Relaxed structures from a DFT study of interstitial Si in InP (F-43m)

They can include metastable forms, forms that only their symmetry keeps from distorting, and reference structures, such as a clean host or a free molecule. Many lattices were held, and may come from another functional.

A supercell with the defect (32 In, 32 P and 1 Si atoms, charge +2), relaxed in r2SCAN:
65
Lattice="0 11.8937 0 -11.8937 0 0 0 0 11.8937" pbc="T T T"
Si -8.92 0 0
In -5.765 0 0
In -0.181 0 0.001
In -2.973 3.002 0
In -8.919 3.155 0.001
In -5.917 5.947 0
In -0.027 5.947 0
In -8.92 8.739 0
In -2.973 8.892 0
P -10.328 1.409 1.409
P -7.511 10.485 1.409
P -4.42 1.517 1.517
P -7.403 4.499 1.517
P -1.484 4.458 1.489
P -10.436 7.394 1.517
P -4.462 7.436 1.489
P -1.525 10.377 1.517
In -2.973 0 3.002
In -5.938 2.981 2.981
In -0.006 2.98 2.98
In -8.919 5.947 3.002
In -2.973 5.947 2.986
In -5.94 8.914 2.98
In -0.007 8.913 2.981
In -8.92 0 3.155
P -7.403 1.517 4.5
P -1.484 1.489 4.458
P -10.409 4.458 4.458
P -4.458 4.461 4.462
P -7.431 7.436 4.458
P -1.487 7.432 4.462
P -10.436 10.377 4.499
P -4.462 10.404 4.458
In -5.917 0 5.947
In -0.028 0 5.947
In -8.92 3.002 5.947
In -2.972 2.986 5.947
In -5.934 5.947 5.947
In -0.011 5.947 5.947
In -8.92 8.892 5.947
In -2.973 8.908 5.947
P -10.436 1.517 7.395
P -4.462 1.489 7.436
P -7.431 4.458 7.436
P -1.487 4.461 7.433
P -10.409 7.436 7.436
P -4.458 7.432 7.433
P -7.403 10.377 7.394
P -1.484 10.405 7.436
In -8.919 0 8.739
In -2.973 0 8.892
In -5.94 2.98 8.914
In -0.006 2.981 8.914
In -8.92 5.947 8.892
In -2.972 5.947 8.909
In -5.939 8.913 8.913
In -0.006 8.914 8.914
P -1.525 1.517 10.377
P -10.436 4.499 10.378
P -4.462 4.458 10.405
P -7.403 7.394 10.377
P -1.484 7.436 10.405
P -4.421 10.377 10.377
P -7.511 1.409 10.485
P -10.328 10.485 10.485

A supercell with the defect (108 In, 108 P and 1 Si atoms, charge +2), relaxed in r2SCAN:
217
Lattice="0 17.8406 0 -17.8406 0 0 0 0 17.8406" pbc="T T T"
Si -14.867 0 0
In -11.699 0.002 -0.002
In -5.946 -0.001 0.001
In -0.192 0 0
In -3.008 2.995 0.006
In -14.866 3.168 -0.001
In -5.947 5.959 0
In -0.022 5.981 0.006
In -14.867 8.92 0.001
In -8.908 8.92 0
In -2.987 8.92 0
In -11.872 11.859 0.006
In -5.947 11.88 0
In -14.867 14.675 0
In -8.886 14.845 0.006
P -16.271 1.409 1.404
P -13.458 16.436 1.404
P -10.355 1.519 1.519
P -4.467 1.488 1.489
P -13.348 4.513 1.519
P -7.424 4.473 1.492
P -1.482 4.455 1.478
P -16.356 7.44 1.489
P -10.394 7.443 1.492
P -4.459 7.432 1.491
P -13.379 10.4 1.489
P -7.435 10.408 1.491
P -1.5 10.397 1.493
P -16.386 13.329 1.519
P -10.412 13.386 1.477
P -4.47 13.368 1.493
P -1.538 16.321 1.519
P -7.426 16.352 1.489
In -3.007 0.006 2.996
In -11.884 2.983 2.983
In -5.948 2.979 2.979
In -0.01 2.986 2.984
In -2.974 5.947 2.98
In -14.873 5.981 2.996
In -8.915 5.952 2.979
In -11.888 8.919 2.979
In -5.947 8.92 2.979
In -0.006 8.921 2.98
In -14.861 11.86 2.996
In -8.921 11.894 2.98
In -2.98 11.887 2.98
In -11.881 14.857 2.984
In -5.946 14.861 2.98
In -0.011 14.856 2.984
In -8.886 17.834 2.996
In -14.867 0 3.166
P -13.348 1.519 4.512
P -7.424 1.493 4.473
P -1.48 1.478 4.454
P -16.345 4.454 4.455
P -10.403 4.464 4.464
P -4.459 4.461 4.461
P -13.375 7.444 4.473
P -7.432 7.435 4.464
P -1.488 7.432 4.461
P -16.36 10.397 4.473
P -10.406 10.408 4.461
P -4.462 10.405 4.464
P -13.389 13.387 4.454
P -7.436 13.379 4.461
P -1.492 13.375 4.466
P -16.386 16.321 4.511
P -4.47 16.348 4.473
P -10.413 16.363 4.455
In -2.973 2.979 5.946
In -0.006 5.946 5.947
In -11.888 11.894 5.946
In -8.921 14.861 5.947
In -5.947 0 5.96
In -0.022 0.006 5.981
In -14.874 2.994 5.982
In -8.915 2.979 5.952
In -5.946 5.95 5.95
In -11.888 5.952 5.952
In -14.867 8.92 5.96
In -8.917 8.921 5.951
In -2.977 8.918 5.95
In -5.949 11.89 5.951
In -0.006 11.888 5.953
In -14.861 14.845 5.981
In -2.98 14.861 5.953
In -11.872 17.834 5.982
P -16.356 1.488 7.441
P -10.394 1.493 7.443
P -4.459 1.49 7.432
P -13.375 4.473 7.443
P -7.432 4.464 7.435
P -1.488 4.461 7.432
P -16.358 7.432 7.433
P -10.404 7.435 7.435
P -4.461 7.434 7.434
P -13.377 10.409 7.432
P -7.433 10.406 7.435
P -1.491 10.405 7.436
P -16.36 13.368 7.443
P -10.406 13.379 7.432
P -4.462 13.376 7.436
P -7.435 16.35 7.433
P -1.5 16.348 7.444
P -13.379 16.351 7.441
In -14.868 -0.001 8.921
In -8.908 0 8.92
In -2.987 0 8.921
In -11.887 2.98 8.919
In -5.947 2.979 8.92
In -0.006 2.979 8.921
In -2.977 5.95 8.919
In -14.867 5.96 8.92
In -8.917 5.95 8.922
In -11.889 8.92 8.92
In -5.947 8.92 8.92
In -0.005 8.92 8.921
In -14.867 11.881 8.921
In -8.917 11.89 8.919
In -2.977 11.89 8.922
In -11.888 14.861 8.921
In -5.947 14.862 8.921
In -0.006 14.861 8.92
P -13.378 1.489 10.399
P -7.435 1.49 10.409
P -1.499 1.493 10.397
P -16.36 4.473 10.397
P -10.406 4.461 10.409
P -4.462 4.464 10.406
P -13.377 7.432 10.408
P -7.433 7.434 10.406
P -1.491 7.435 10.405
P -16.358 10.408 10.409
P -10.404 10.405 10.406
P -4.461 10.406 10.406
P -13.375 13.368 10.397
P -7.432 13.377 10.406
P -1.488 13.379 10.409
P -10.395 16.348 10.397
P -4.459 16.35 10.409
P -16.356 16.352 10.4
In -11.872 0.006 11.859
In -5.947 0 11.881
In -14.861 2.995 11.859
In -8.921 2.979 11.894
In -2.979 2.98 11.888
In -11.887 5.947 11.894
In -5.949 5.95 11.89
In -0.006 5.952 11.888
In -14.867 8.92 11.881
In -8.917 8.919 11.89
In -2.977 8.922 11.891
In -11.888 11.888 11.888
In -5.946 11.89 11.891
In -0.006 11.894 11.894
In -14.874 14.845 11.86
In -8.915 14.861 11.888
In -2.974 14.861 11.894
In -0.022 17.834 11.86
P -16.386 1.519 13.328
P -13.348 16.322 13.328
P -10.412 1.476 13.386
P -4.469 1.493 13.368
P -13.391 4.455 13.386
P -7.435 4.461 13.38
P -1.491 4.464 13.376
P -16.36 7.443 13.368
P -10.406 7.432 13.38
P -4.462 7.435 13.377
P -13.375 10.398 13.368
P -7.432 10.405 13.377
P -1.488 10.409 13.38
P -16.345 13.386 13.386
P -10.403 13.376 13.376
P -4.459 13.379 13.38
P -7.424 16.348 13.368
P -1.482 16.363 13.386
In -14.866 0.002 14.673
In -8.885 0.006 14.846
In -14.861 5.982 14.846
In -14.874 11.859 14.846
In -3.008 17.834 14.846
In -11.881 2.986 14.855
In -5.945 2.98 14.861
In -0.01 2.983 14.857
In -8.921 5.946 14.861
In -2.979 5.952 14.861
In -11.887 8.922 14.861
In -5.947 8.92 14.862
In -0.006 8.919 14.861
In -8.915 11.889 14.861
In -2.973 11.894 14.861
In -11.884 14.857 14.857
In -5.948 14.861 14.861
In -0.01 14.857 14.855
P -1.538 1.519 16.322
P -16.386 4.513 16.321
P -4.469 4.473 16.348
P -1.499 7.444 16.348
P -10.394 10.397 16.348
P -13.348 13.329 16.322
P -7.424 13.368 16.348
P -10.355 16.322 16.321
P -13.457 1.411 16.43
P -7.425 1.489 16.352
P -10.412 4.454 16.365
P -13.378 7.442 16.352
P -7.435 7.432 16.35
P -16.356 10.399 16.352
P -4.459 10.408 16.35
P -1.48 13.387 16.363
P -16.271 16.437 16.432
P -4.467 16.351 16.352
In -8.885 2.994 17.834
In -11.872 5.982 17.834
In -0.022 11.859 17.835
In -3.007 14.845 17.835

A supercell with the defect (32 In, 32 P and 1 Si atoms, charge +2), relaxed in HSE06 with r2SCAN's correction to the forces for the k-mesh:
65
Lattice="0 11.8446 0 -11.8446 0 0 0 0 11.8446" pbc="T T T"
In -5.751 -0.001 0.001
In -0.176 0 0.001
In -2.963 2.985 0.001
In -8.884 3.133 0
In -5.898 5.921 0.001
In -0.025 5.922 0
In -8.884 8.708 0
In -2.962 8.859 0
Si -8.886 11.843 0.001
P -10.298 1.415 1.414
P -7.469 10.43 1.414
P -4.405 1.509 1.508
P -1.478 4.442 1.479
P -7.374 4.478 1.508
P -10.391 7.368 1.507
P -4.442 7.406 1.479
P -1.515 10.337 1.507
In -2.961 -0.001 2.986
In -5.916 2.967 2.97
In -0.017 2.976 2.978
In -8.884 5.922 2.985
In -2.962 5.922 2.973
In -5.908 8.866 2.978
In -0.007 8.876 2.969
In -8.884 0 3.137
P -1.479 1.481 4.44
P -10.362 4.442 4.439
P -4.439 4.444 4.442
P -7.402 7.405 4.44
P -1.48 7.403 4.442
P -4.442 10.365 4.439
P -7.374 1.509 4.478
P -10.391 10.337 4.477
In -0.024 0 5.923
In -8.884 2.986 5.924
In -2.962 2.971 5.923
In -5.912 5.921 5.923
In -0.011 5.921 5.923
In -8.884 8.859 5.923
In -2.962 8.872 5.923
In -5.898 11.843 5.924
P -10.391 1.51 7.367
P -4.443 1.483 7.404
P -7.401 4.441 7.404
P -1.48 4.444 7.401
P -10.363 7.406 7.403
P -4.439 7.403 7.401
P -7.374 10.337 7.367
P -1.478 10.366 7.403
In -8.884 0 8.711
In -5.91 2.974 8.871
In -0.008 2.967 8.878
In -8.885 5.921 8.859
In -2.962 5.921 8.873
In -5.916 8.875 8.878
In -0.017 8.866 8.869
In -2.963 11.843 8.859
P -1.517 1.51 10.335
P -10.391 4.478 10.335
P -7.374 7.366 10.335
P -4.406 10.337 10.335
P -7.469 1.414 10.431
P -4.442 4.441 10.362
P -1.479 7.405 10.363
P -10.298 10.431 10.43

A supercell with the defect (32 In, 32 P and 1 Si atoms, charge +2), relaxed in PBEsol with r2SCAN's correction to the forces for the k-mesh:
65
Lattice="0 11.8636 0 -11.8636 0 0 0 0 11.8636" pbc="T T T"
Si -8.898 0 0
In -5.756 -0.001 0.001
In -0.178 -0.001 0.001
In -2.967 2.993 0.001
In -8.899 3.142 0.001
In -5.905 5.931 0.001
In -0.029 5.931 0.001
In -8.899 8.72 0.001
In -2.967 8.869 0.001
P -10.306 1.41 1.409
P -7.487 10.455 1.409
P -4.408 1.515 1.513
P -1.48 4.448 1.485
P -7.383 4.489 1.513
P -10.41 7.376 1.513
P -4.45 7.418 1.485
P -1.521 10.351 1.513
In -2.967 -0.001 2.995
In -5.926 2.972 2.974
In -0.006 2.97 2.972
In -8.899 5.931 2.995
In -2.967 5.931 2.979
In -5.927 8.891 2.972
In -0.008 8.89 2.974
In -8.899 -0.001 3.144
P -1.48 1.487 4.446
P -10.383 4.448 4.446
P -4.447 4.451 4.449
P -7.411 7.418 4.446
P -1.483 7.415 4.449
P -4.45 10.379 4.446
P -7.383 1.515 4.487
P -10.41 10.351 4.487
In -5.905 -0.001 5.933
In -0.029 -0.001 5.933
In -8.899 2.993 5.933
In -2.967 2.977 5.933
In -5.921 5.931 5.933
In -0.013 5.931 5.933
In -8.899 8.869 5.933
In -2.967 8.885 5.933
P -10.41 1.515 7.374
P -4.45 1.487 7.416
P -7.411 4.448 7.416
P -1.483 4.451 7.413
P -10.383 7.418 7.416
P -4.447 7.415 7.413
P -7.383 10.351 7.374
P -1.48 10.379 7.416
In -8.899 -0.001 8.722
In -2.967 -0.001 8.871
In -5.927 2.97 8.893
In -0.008 2.972 8.892
In -8.899 5.931 8.871
In -2.967 5.931 8.887
In -5.926 8.89 8.892
In -0.006 8.891 8.893
P -1.521 1.515 10.349
P -10.41 4.489 10.349
P -7.383 7.376 10.349
P -4.408 10.351 10.349
P -4.45 4.448 10.377
P -1.48 7.418 10.377
P -7.487 1.41 10.453
P -10.306 10.455 10.453
